Relaxed structures: Hf3CN2

Biaxial strain was applied to Hf3CN2 in the (0001) plane. Positive strain is tensile. The atoms and the rest of the lattice relaxed, so that the only stress is the imposed one.

Hf3CN2 (P6322), relaxed in r2SCAN (VASP):
{"group": "P6_322", "cell": {"a": 5.481, "c": 5.456}, "sites": [["C", "2d", "1/3", "2/3", 0.75], ["Hf", "6g", 0, 0.3336, 0], ["N", "2b", 0, 0, 0.25], ["N", "2c", "1/3", "2/3", 0.25]]}

Hf3CN2 (P6322), +0.8% biaxial strain in the (0001) plane, relaxed in r2SCAN (VASP):
{"group": "P6_322", "cell": {"a": 5.525, "c": 5.442}, "sites": [["C", "2d", "1/3", "2/3", 0.75], ["Hf", "6g", 0, 0.3337, 0], ["N", "2b", 0, 0, 0.25], ["N", "2c", "1/3", "2/3", 0.25]]}

Hf3CN2 (P6322), +0.8% biaxial strain in the (0001) plane, relaxed in PBEsol (VASP):
{"group": "P6_322", "cell": {"a": 5.498, "c": 5.407}, "sites": [["C", "2d", "1/3", "2/3", 0.75], ["Hf", "6g", 0, 0.3334, 0], ["N", "2b", 0, 0, 0.25], ["N", "2c", "1/3", "2/3", 0.25]]}

Hf3CN2 (P6322), +1.6% biaxial strain in the (0001) plane, relaxed in r2SCAN (VASP):
{"group": "P6_322", "cell": {"a": 5.569, "c": 5.43}, "sites": [["C", "2d", "1/3", "2/3", 0.75], ["Hf", "6g", 0, 0.3338, 0], ["N", "2b", 0, 0, 0.25], ["N", "2c", "1/3", "2/3", 0.25]]}

Hf3CN2 (P6322), +1.6% biaxial strain in the (0001) plane, relaxed in PBEsol (VASP):
{"group": "P6_322", "cell": {"a": 5.542, "c": 5.391}, "sites": [["C", "2c", "1/3", "2/3", 0.25], ["Hf", "6g", 0, 0.3335, 0.5], ["N", "2b", 0, 0, 0.25], ["N", "2d", "1/3", "2/3", 0.75]]}

Hf3CN2 (P6322), +2.4% biaxial strain in the (0001) plane, relaxed in r2SCAN (VASP):
{"group": "P6_322", "cell": {"a": 5.613, "c": 5.417}, "sites": [["C", "2d", "1/3", "2/3", 0.75], ["Hf", "6g", 0, 0.3339, 0], ["N", "2b", 0, 0, 0.25], ["N", "2c", "1/3", "2/3", 0.25]]}

Hf3CN2 (P6322), +2.4% biaxial strain in the (0001) plane, relaxed in PBEsol (VASP):
{"group": "P6_322", "cell": {"a": 5.586, "c": 5.377}, "sites": [["C", "2d", "1/3", "2/3", 0.75], ["Hf", "6g", 0, 0.3335, 0], ["N", "2b", 0, 0, 0.25], ["N", "2c", "1/3", "2/3", 0.25]]}

Hf3CN2 (P6322), +2.4% biaxial strain in the (0001) plane, other dimensions held, relaxed in r2SCAN (VASP):
{"group": "P6_322", "cell": {"a": 5.613, "c": 5.456}, "sites": [["C", "2d", "1/3", "2/3", 0.75], ["Hf", "6g", 0, 0.3339, 0], ["N", "2b", 0, 0, 0.25], ["N", "2c", "1/3", "2/3", 0.25]]}

Hf3CN2 (P6322), +2.4% biaxial strain in the (0001) plane, other dimensions held, relaxed in PBEsol (VASP):
{"group": "P6_322", "cell": {"a": 5.586, "c": 5.423}, "sites": [["C", "2d", "1/3", "2/3", 0.75], ["Hf", "6g", 0, 0.3336, 0], ["N", "2b", 0, 0, 0.25], ["N", "2c", "1/3", "2/3", 0.25]]}
